Crystal record: Hf2CoPt3Si4 (C222)

This crystal was modelled from Hf2CoNi3Si4 (C222; itself made from HfNi2Si2 by substitution) by replacing Ni by Pt.

We optimised the atoms and lattice with plane-wave PBEsol in GPAW, keeping the symmetry. We then ran LAK (VASP) on the result. For comparison we relaxed it with the machine-learned potential PET-OMat-S.

Computing times, on virtual CPUs of a shared server
Method | k-points | One run
PBEsol (GPAW) | 7×7×6 | 5.6 min on 8 CPUs
LAK (VASP) | 7×7×6 | not given
PET-OMat-S | n/a | under 1 s on 1 CPU
One run is the wall time to compute the 10-atom cell from scratch, at fixed geometry with those k-points, plus any analysis of its bands, orbitals and charges, which differs between methods.

The spins were started parallel, and another order may lie lower.

Property | Method and value
Formation energy (eV/atom) | PBEsol gives −0.787, PET-OMat-S gives −0.760
Spin moment per atom (μB) | PBEsol gives 0.07, LAK gives 0.11
Volume per atom (Å³) | PBEsol gives 15.03, PET-OMat-S gives 15.28
Bulk modulus (GPa) | PET-OMat-S gives 183

It has no band gap in PBEsol, and the states at the Fermi level are mainly Pt d, Co d and Hf d.

At 0 K, PET-OMat-S finds no imaginary vibration in a supercell of 80 atoms.

The crystal is orthorhombic (C222). Its primitive cell in JSON:
{"lattice_angstrom": [[2.7351, -5.0291, 0.0], [2.7351, 5.0291, 0.0], [0.0, 0.0, 5.4646]], "species": ["Si", "Si", "Si", "Si", "Co", "Pt", "Pt", "Pt", "Hf", "Hf"], "fractional": [[0.5966, 0.8734, 0.7356], [0.4034, 0.1266, 0.7356], [0.1266, 0.4034, 0.2644], [0.8734, 0.5966, 0.2644], [0.5, 0.5, 0.5], [0.0, 0.0, 0.5], [0.0, 0.0, 0.0], [0.5, 0.5, 0.0], [0.0, 0.5, 0.7497], [0.5, 0.0, 0.2503]]}